Tetragonal Zn2SnSe2Te from first principles

Zn2SnSe2Te was modelled from Pb2SnSe2Te (I4/mmm; itself made from PbSe by substitution) by replacing Pb by Cd, then replacing Cd by Zn.

LDA: plane-wave DFT (VASP), gave the structure
PET-OMat-S: machine-learned potential, relaxed for itself

Computing times, on virtual CPUs of a shared server
Method | k-points | One run
LDA (VASP) | 9×9×9 | 4.9 min on 1 CPU
r2SCAN (VASP) | 9×9×9 | 5.7 min on 6 CPUs
PET-OMat-S | n/a | under 1 s on 1 CPU
One run is the wall time to compute the 6-atom cell from scratch, at fixed geometry with those k-points, plus any analysis of its bands, orbitals and charges, which differs between methods.

A machine-learned potential finds that this structure, once disturbed, distorts and gains at least 205 meV per atom. The density of states is a broadened average over interpolated bands, and can be 20% or more from the value at the Fermi level itself.

The crystal is tetragonal (I4/mmm). Its primitive cell in extended XYZ format, in Å:
6
Lattice="0 -4.0707 0 -4.0707 0 0 2.0354 -2.0354 -8.1034" pbc="T T T"
Se 0 -4.071 -5.295
Se -2.035 -2.035 -2.809
Sn -2.035 -2.035 0
Te 0 0 0
Zn 0 -4.071 -2.821
Zn -2.035 -2.035 -5.282

Method | Formation energy (eV/atom) | Volume per atom (Å³) | Density of states at E_F (states/eV per atom)
LDA | −0.217 | 22.38 | 0.26
PET-OMat-S | −0.258 | 24.45 | n/a

It has no band gap in LDA.

At 0 K, PET-OMat-S finds it unstable, with imaginary vibration at the zone centre (down to 116i cm⁻¹).